Relaxed structures: Pt2AgCu

In Pt2AgCu, every Pt atom was replaced by Ni, Pd or Au. Each began in the structure of Pt2AgCu, and the atoms and the lattice relaxed within its symmetry.

Au2AgCu (Fm-3m), held on the lattice of Pt2AgCu, relaxed in PBEsol (VASP):
{"group": "Fm-3m", "cell": {"a": 6.155}, "sites": [["Ag", "4b", 0, 0, 0.5], ["Au", "8c", 0.25, 0.25, 0.25], ["Cu", "4a", 0, 0, 0]]}
